Computed properties of CsInMoWO8 (P3m1)

This crystal was derived from CsScMo2O8 (C2/m; itself made from CsScW2O8 by substitution) by replacing 50% of the Mo by W in an ordered pattern, then replacing Sc by In.

Method
Structure relaxed by PBE in our DFT code. Also run on that structure: the hybrid HSEsol (VASP). Relaxed separately: the machine-learned potential CHGNet 0.3.0 and RPBE (VASP).

Computing times, on virtual CPUs of a shared Intel Xeon (Granite Rapids) server
Method | k-points | One run
PBE (our DFT code) | 5×5×3 | 64 s on 1 CPU
RPBE (VASP) | 5×5×3 | not given
HSEsol (VASP) | 3×3×2 | not given
CHGNet 0.3.0 | n/a | under 1 s on 1 CPU
One run is the wall time to compute the 12-atom cell from scratch, at fixed geometry with those k-points, plus any analysis of its bands, orbitals and charges, which differs between methods.

Spin-orbit coupling is left out of the properties listed below, though the crystal holds W.

Structure
data_CsInMoWO8
_symmetry_space_group_name_H-M 'P3m1'
_symmetry_Int_Tables_number 156
_cell_length_a 5.945
_cell_length_b 5.945
_cell_length_c 8.457
_cell_angle_alpha 90
_cell_angle_beta 90
_cell_angle_gamma 120
loop_
_atom_site_label
_atom_site_fract_x
_atom_site_fract_y
_atom_site_fract_z
O1 0.6667 0.3333 0.4248
O2 0.3333 0.6667 0.5768
O3 0.3338 0.1669 0.1529
O4 0.1679 0.3359 0.8465
In1 0 0 0.9994
W1 0.6667 0.3333 0.2176
Mo1 0.3333 0.6667 0.7816
Cs1 0 0 0.5016

Stability
At 0 K, PBE finds no imaginary vibration at the zone centre, though CHGNet 0.3.0 finds it unstable, with imaginary vibration at the zone centre (down to 43i cm⁻¹).

Properties
Band gap (eV): PBE gives 4.18, HSEsol gives 5.67, RPBE gives 4.10
Formation energy (eV/atom): PBE gives −2.060, RPBE gives −1.988
Volume per atom (Å³): PBE gives 21.57, CHGNet 0.3.0 gives 22.02, RPBE gives 23.34
Bulk modulus (GPa): PBE gives 22
Shear modulus (GPa): PBE gives 14
Debye temperature from elasticity (K): PBE gives 213

In PBE the gap is nearly direct; the valence edge is mainly O p; the conduction edge is mainly Mo d and O p.